Crystal record: Cu2ZnPbS2Se2 (P1)

Cu2ZnPbS2Se2 was modelled from Cu2HgSnS2Se2 (C2) by replacing Hg by Zn, then rearranging the Cu and Zn atoms into a pattern of space group P1, then replacing Sn by Pb.

Structure relaxed by r2SCAN in the program VASP. Relaxed separately: PBEsol (VASP) and the machine-learned potential PET-OMat-S.

Computing times, on virtual CPUs of a shared AMD EPYC server
Method | k-points | One run
r2SCAN (VASP) | 8×8×7 | not given
r2SCAN (GPAW) | 8×8×7 | 14 min on 8 CPUs
PBEsol (VASP) | 8×8×7 | not given
PET-OMat-S | n/a | under 1 s on 1 CPU
One run is the wall time to compute the 8-atom cell from scratch, at fixed geometry with those k-points, plus any analysis of its bands, orbitals and charges, which differs between methods.

The formation energy's elemental references include the S8 molecule. The density of states is a broadened average over interpolated bands, and can be 20% or more from the value at the Fermi level itself.

Method | Formation energy (eV/atom) | Volume per atom (Å³) | Bulk modulus (GPa) | Density of states at E_F (states/eV per atom)
r2SCAN | −0.448 | 22.23 | n/a | 0.25
PBEsol | −0.337 | 21.76 | n/a | 0.30
PET-OMat-S | −0.353 | 22.81 | 58 | n/a

It has no band gap in r2SCAN.

At 0 K, PET-OMat-S finds no imaginary vibration in a supercell of 64 atoms.

{"space_group": "P1 (No. 1)", "abc_angstrom": [5.614, 5.631, 6.88], "angles": [65.98, 65.96, 89.98], "sites": [["S", "1a", 0.4146, 0.904, 0.7315], ["S", "1a", 0.1395, 0.0862, 0.2687], ["Zn", "1a", 0.2552, 0.2317, 0.5001], ["Cu", "1a", 0.7566, 0.7742, 0.4999], ["Se", "1a", 0.8569, 0.3636, 0.7302], ["Se", "1a", 0.5967, 0.6436, 0.2698], ["Pb", "1a", 0.0147, 0.4984, 0.0001], ["Cu", "1a", 0.4789, 0.9983, 0.9997]]}